Cd7S4Te2Se (Imm2)

This crystal was built from Cd7S4Se3 (Imm2; itself made from CdS by substitution) by replacing 66.7% of the Se by Te in an ordered pattern.

Method
HSE06: hybrid DFT, gave the structure
r2SCAN: meta-GGA DFT, relaxed for itself
PET-MAD-S 1.6: machine-learned potential, relaxed for itself

Computing times, on virtual CPUs of a shared Intel Xeon server
Method | k-points | One run
HSE06 | 3×3×3 | 3 min on 4 CPUs
r2SCAN | 6×6×6 | 2.3 min on 4 CPUs
PET-MAD-S 1.6 | n/a | under 1 s on 1 CPU
One run is the wall time to compute the 14-atom cell from scratch, at fixed geometry with those k-points, plus any analysis of its bands, orbitals and charges, which differs between methods. Semilocal runs correct the energies, forces and stresses of HSE06 for a coarse k-mesh, and a single run's time leaves them out.

Spin-orbit coupling is left out of the properties listed below, though the crystal holds Te. The formation energy's elemental references include the S8 molecule. The HSE06 k-mesh is coarse, which can put its gap about 0.1 eV off.

Structure
The crystal is orthorhombic (Imm2). Its primitive cell in fractional coordinates:
a, b, c = 4.324, 6.099, 15.591 Å; α, β, γ = 78.72°, 97.97°, 90°
S 0.2149 0.536 0.4297
S 0.7851 0.9657 0.5703
S 0.9313 0.8163 0.8625
S 0.0687 0.6788 0.1375
Te 0.6448 0.108 0.2895
Te 0.3552 0.3975 0.7105
Se 0.5 0.249 0
Cd 0.1413 0.8209 0.2825
Cd 0.721 0.3013 0.4419
Cd 0.279 0.7432 0.5581
Cd 0.8587 0.1034 0.7175
Cd 0.431 0.5858 0.862
Cd 0 0.9961 0
Cd 0.569 0.4479 0.138

Stability
At 0 K, HSE06 finds no imaginary vibration at the zone centre.

Properties
Method | Band gap (eV) | Formation energy (eV/atom) | Volume per atom (Å³) | Bulk modulus (GPa)
HSE06 | 1.36 | −0.706 | 28.51 | n/a
r2SCAN | 0.92 | −0.720 | 28.41 | n/a
PET-MAD-S 1.6 | n/a | −0.726 | 28.38 | 50

In HSE06 the gap is direct. PBEsol in a DFT program disagrees on the band gap, giving 0.42 eV. The hybrid DD-RSH-CAM+SOC in a DFT program has no result, as it needs a permittivity, and no sound one was reached.